Computed properties of LaInAl3 (I4mm)

LaInAl3 was modelled from LaGaAl3 (I4mm) by replacing Ga by In.

Method
Structure relaxed by r2SCAN in our DFT code. Relaxed separately: the hybrid HSE06 (our DFT code).

Computing times, on virtual CPUs of a shared AMD EPYC server
Method | k-points | One run
r2SCAN (our DFT code) | 9×9×9 | 37 s on 1 CPU
r2SCAN+SOC (our DFT code) | 9×9×9 | 71 s on 1 CPU
OFR2 (VASP) | 9×9×9 | not given
HSE06 (our DFT code) | 7×7×7 | 73 s on 2 CPUs
One run is the wall time to compute the 5-atom cell from scratch, at fixed geometry with those k-points, plus any analysis of its bands, orbitals and charges, which differs between methods.

The plasma energy is the unscreened one, from the bands' slopes on the Fermi surface, which was sampled on a fine grid of its own, and not on the k-mesh. It is not the plasmon's energy, which is shifted by transitions between bands. Among metals that have been measured, Drude fits to optical data mostly come within 10% of such values for simple and noble metals. They are up to about 40% lower for transition metals and their compounds, and lower still for strongly correlated ones. The mean over directions is a root mean square. The product ρλ of resistivity and mean free path follows from the Fermi surface alone, which was sampled on a fine grid of its own, and not on the k-mesh. It assumes one mean free path λ for all electrons, and gives neither ρ nor λ by itself. The smaller it is, the less resistivity a thin film's or wire's surfaces add. As a guide to real films it is rough: among metals that have been measured, fits to resistivity against thickness match it for some, and are larger for most, at times tenfold. The mean over directions is a harmonic one. HSE06 tends to make a metal's bands too wide and its moments too large, so a GGA is often nearer to measurement.

Properties
Property | Method and value
Formation energy (eV/atom) | r2SCAN gives −0.360, HSE06 gives −0.366
Volume per atom (Å³) | r2SCAN gives 22.69, HSE06 gives 22.64
Drude plasma energy (mean over directions), in eV | r2SCAN gives 4.89
Resistivity times mean free path, ρλ (mean over directions), in 10⁻¹⁶ Ω m² | r2SCAN gives 13.9

It has no band gap in r2SCAN. It has none in HSE06 either.

Stability
At 0 K, PBEsol in our DFT code finds an imaginary vibration in a supercell of 135 atoms, which may only come from too few k-points, though PBEsol in the program VASP finds no imaginary vibration at the zone centre.

Structure
The crystal is tetragonal (I4mm). Its primitive cell in fractional coordinates:
a, b, c = 4.445, 4.445, 6.546 Å; α, β, γ = 109.85°, 70.15°, 90°
Al 0.6208 0.3792 0.7583
Al 0.7452 0.7548 0.5097
Al 0.2452 0.2548 0.5097
In 0.3887 0.6113 0.2227
La 0.0069 0.9931 0.9862